Sb4Ga4P5As3 (Cm)

Sb4Ga4P5As3 was derived from In4Ga4P5As3 (Cm; itself made from InP by substitution) by rearranging the P and As atoms into a pattern of space group Cm, then replacing In by Sb.

We optimised the atoms and lattice with plane-wave PBE in VASP, keeping the symmetry. For comparison we relaxed it with the machine-learned potential PET-OMat-S.

Computing times, on virtual CPUs of a shared server
Method | k-points | One run
PBE (VASP) | 4×4×5 | not given
r2SCAN+D3(BJ) (GPAW) | 4×4×5 | 34 min on 8 CPUs
PET-OMat-S | n/a | under 1 s on 1 CPU
One run is the wall time to compute the 16-atom cell from scratch, at fixed geometry with those k-points, plus any analysis of its bands, orbitals and charges, which differs between methods.

The cell's proportions changed by 34% as it relaxed. A machine-learned potential finds that this structure, once disturbed, distorts and gains at least 44 meV per atom. The density of states is a broadened average over interpolated bands, and can be 20% or more from the value at the Fermi level itself. The formation energy's elemental references include orthorhombic P.

The crystal is monoclinic (Cm). Its primitive cell in POSCAR format:
Sb4Ga4P5As3
1.0
-4.0006 -2.8714 8.0171
4.0006 -2.8714 8.0171
0 6.5873 -0.6771
P As Ga Sb
5 3 4 4
Direct
0.9174 0.9115 0.5939
0.4115 0.4174 0.5939
0.1995 0.6995 0.1051
0.6636 0.6634 0.0936
0.1634 0.1636 0.0936
0.6964 0.1964 0.1019
0.9458 0.4458 0.5999
0.4473 0.9473 0.6003
0.4976 0.5113 0.0019
0.7576 0.7555 0.4987
0.0113 0.9976 0.0019
0.2555 0.2576 0.4987
0.505 0.005 0.0436
0.0053 0.5053 0.0431
0.7548 0.2548 0.5466
0.2554 0.7554 0.5317

Property | Method and value
Formation energy (eV/atom) | PBE gives 0.015, PET-OMat-S gives 0.008
Volume per atom (Å³) | PBE gives 25.44, PET-OMat-S gives 25.22
Density of states within 0.4 eV of E_F (states/eV per atom) | PBE gives 0.18

It has no band gap in PBE.

At 0 K, PET-OMat-S finds almost no stiffness against one strain.